Relaxed structures: Al2AsSb

Films of Al2AsSb with (11-20) faces were cut to different thicknesses. Each has the bulk's composition, and bare surfaces. Indices refer to the conventional cell of the ordered crystal (R3m). The in-plane lattice was held at the bulk's, and all atoms relaxed.

The (11-20) surface of Al2AsSb (R3m), 6.3 Å film, relaxed in PBEsol (VASP):
12
Lattice="7.2699 0 0 -2.4123 6.8404 0 0 0 17.1888" pbc="T T F"
Sb -1.231 6.041 6.135
As 3.625 2.549 6.381
Al 5.792 3.525 6.895
Al 3.509 0.18 7.002
Sb 0.219 2.424 8.594
Al 2.756 3.302 8.594
As 2.614 5.843 8.594
Al -2.254 6.593 8.594
Al 3.509 0.18 10.186
Al 5.792 3.525 10.293
As 3.625 2.549 10.808
Sb -1.231 6.041 11.054

The (11-20) surface of Al2AsSb (R3m), 12.6 Å film, relaxed in PBEsol (VASP):
24
Lattice="7.2699 0 0 -2.4123 6.8404 0 0 0 23.4719" pbc="T T F"
Sb -1.248 6.062 6
As 3.568 2.578 6.506
Al 5.707 3.632 6.987
Al 3.362 0.219 7.16
Al 4.867 6.706 8.332
Sb 0.119 2.489 8.625
Al 2.624 3.395 8.629
As 2.534 5.911 8.662
Sb -1.121 5.949 10.548
As 3.711 2.507 10.713
Al 1.413 6.827 10.716
Al 6.046 3.317 10.765
Al 4.84 6.737 12.707
Al 2.619 3.407 12.756
As 2.505 5.927 12.759
Sb 0.086 2.529 12.924
As 3.74 2.491 14.81
Sb -1.088 5.909 14.847
Al 1.418 6.815 14.843
Al 6.073 3.286 15.14
Al 2.156 3.639 16.312
Al 6.913 0.212 16.485
As 2.362 5.998 16.966
Sb -0.042 2.642 17.472
